Cs2Li2Br3Cl (P4mm)

Cs2Li2Br3Cl was modelled from CsLiBr2 (P4/nmm) by replacing 25% of the Br by Cl in an ordered pattern.

GPAW relaxed the cell in PBE, with GPAW's PBE PAW data sets, plane waves to 450 eV, Gaussian smearing of 0.02 eV. A copy was also relaxed with the machine-learned potential PET-OMat-S and r2SCAN (GPAW).

Computing times, on virtual CPUs of a shared server
Method | k-points | One run
PBE (GPAW) | 5×5×3 | 78 s on 2 CPUs
r2SCAN (GPAW) | 5×5×3 | 2.6 min on 2 CPUs
PET-OMat-S | n/a | under 1 s on 1 CPU
One run is the wall time to compute the 8-atom cell from scratch, at fixed geometry with those k-points, plus any analysis of its bands, orbitals and charges, which differs between methods.

The formation energy's elemental references include the Br2 molecule.

Band gap (eV): PBE gives 4.11, r2SCAN gives 4.92
Formation energy (eV/atom): PBE gives −1.802, PET-OMat-S gives −1.851
Volume per atom (Å³): PBE gives 33.52, PET-OMat-S gives 33.59, r2SCAN gives 32.52
Bulk modulus (GPa): PBE gives 15, PET-OMat-S gives 14, r2SCAN gives 17
Harmonic-mean electron mass (m_e): PBE gives 0.382
Harmonic-mean hole mass (m_e): PBE gives 0.91

In PBE the gap is indirect; the valence edge is mainly Br p; the conduction edge is mainly Br s and Cs s.

At 0 K, PBE finds no imaginary vibration at the zone centre, though PET-OMat-S finds a vibration that is very soft or unstable. Its PBE energy of mixing from CsLiBr2 and CsLiCl2 in the P4/nmm structure is +7 meV/atom.

The crystal is tetragonal (P4mm). Its primitive cell in POSCAR format:
Cs2Li2Br3Cl
1.0
5.1924 0 0
0 5.1924 0
0 0 9.946
Li Cl Br Cs
2 1 3 2
Direct
0.5 0 0.0823
0 0.5 0.9069
0 0.5 0.6717
0.5 0 0.3357
0 0 0.9978
0.5 0.5 0.9978
0 0.5 0.3094
0.5 0 0.6983